Relaxed structures: SiC

In SiC, a fraction x of the C atoms was replaced by Ge. Every composition used one cell of 8 atoms with 4 of these sites, and the atoms and the lattice relaxed.

Si4GeC3 (P3m1), unstable to distortion according to a learned potential, relaxed in LDA:
{"group": "P3m1", "cell": {"a": 3.007, "c": 12.965}, "sites": [["C", "1b", "1/3", "2/3", 0.9381], ["C", "1c", "2/3", "1/3", 0.1325], ["C", "1c", "2/3", "1/3", 0.7438], ["Ge", "1b", "1/3", "2/3", 0.3736], ["Si", "1b", "1/3", "2/3", 0.1824], ["Si", "1b", "1/3", "2/3", 0.7932], ["Si", "1c", "2/3", "1/3", 0.5988], ["Si", "1c", "2/3", "1/3", 0.9875]]}

Si2GeC (P3m1), relaxed in LDA:
{"group": "P3m1", "cell": {"a": 3.394, "c": 5.884}, "sites": [["C", "1c", "2/3", "1/3", 0.3742], ["Ge", "1b", "1/3", "2/3", 0.8621], ["Si", "1b", "1/3", "2/3", 0.4616], ["Si", "1c", "2/3", "1/3", 0.0521]]}

Si4Ge3C (P3m1), relaxed in LDA:
{"group": "P3m1", "cell": {"a": 3.67, "c": 12.261}, "sites": [["C", "1b", "1/3", "2/3", 0.934], ["Ge", "1b", "1/3", "2/3", 0.436], ["Ge", "1c", "2/3", "1/3", 0.1697], ["Ge", "1c", "2/3", "1/3", 0.7022], ["Si", "1b", "1/3", "2/3", 0.243], ["Si", "1b", "1/3", "2/3", 0.7789], ["Si", "1c", "2/3", "1/3", 0.51], ["Si", "1c", "2/3", "1/3", 0.9761]]}

SiGe (P63mc), relaxed in LDA:
{"group": "P6_3mc", "cell": {"a": 3.87, "c": 6.397}, "sites": [["Ge", "2b", "1/3", "2/3", 0.8745], ["Si", "2b", "1/3", "2/3", 0.5005]]}
